Ga4SnSb2Te (Cm)

This crystal was derived from Ga4SnSb2Te (I-42m) by rearranging the Sn and Te atoms into a pattern of space group Cm.

Our DFT code relaxed the cell in r2SCAN, with our DFT code's soft PAW datasets, plane waves to 500 eV, Gaussian smearing of 0.1 eV. A copy was also relaxed with PBEsol (our DFT code).

Computing times, on virtual CPUs of a shared AMD EPYC server
Method | k-points | One run
r2SCAN (our DFT code) | 4×4×4 | 3.3 min on 4 CPUs
r2SCAN (VASP) | 4×4×4 | not given
PBEsol (our DFT code) | 4×4×4 | 4 min on 2 CPUs
r2SCAN+SOC (our DFT code) | 4×4×4 | 3.4 min on 12 CPUs
mBEEF (VASP) | 4×4×4 | not given
HSE06 (our DFT code) | 4×4×4 | 3.7 min on 16 CPUs
One run is the wall time to compute the 24-atom cell from scratch, at fixed geometry with those k-points, plus any analysis of its bands, orbitals and charges, which differs between methods.

The density of states is a broadened average over interpolated bands, and can be 20% or more from the value at the Fermi level itself.

The crystal is monoclinic, Cm (No. 8), with a = 12.373 Å, b = 8.751 Å, c = 14.483 Å, β = 115.2°. Its sites are Ga 4b (0.1282, 0.252, 0.9976), 4b (0.4698, 0.235, 0.6713), 4b (0.3082, 0.247, 0.3316), 2a (0.3063, 0, 0.8385), 2a (0.6278, 0, 0.5040), 2a (0.9570, 0, 0.1509), 2a (0.7989, 0, 0.8424), 2a (0.1400, 0, 0.5068), 2a (0.4603, 0, 0.1570); Sn 2a (0.0140, 0, 0.9955), 2a (0.3397, 0, 0.6712), 2a (0.5127, 0, 0.9998); Te 2a (0.6753, 0, 0.3366), 2a (0.8431, 0, 0.6665), 2a (0.1704, 0, 0.3298); Sb 4b (0.1768, 0.245, 0.8344), 4b (0.0086, 0.245, 0.5020), 4b (0.3401, 0.250, 0.1636).

At 0 K, the machine-learned potential PET-MAD-S 1.6 finds no imaginary vibration at the zone centre. In r2SCAN another ordering, of space group Fmm2, lies 30 meV/atom lower.

Formation energy (eV/atom): r2SCAN gives −0.180, PBEsol gives −0.091
Volume per atom (Å³): r2SCAN gives 29.55, PBEsol gives 29.19
Density of states within 0.4 eV of E_F (states/eV per atom): r2SCAN gives 0.09, PBEsol gives 0.11

It has no band gap in r2SCAN. It has none in HSE06 either.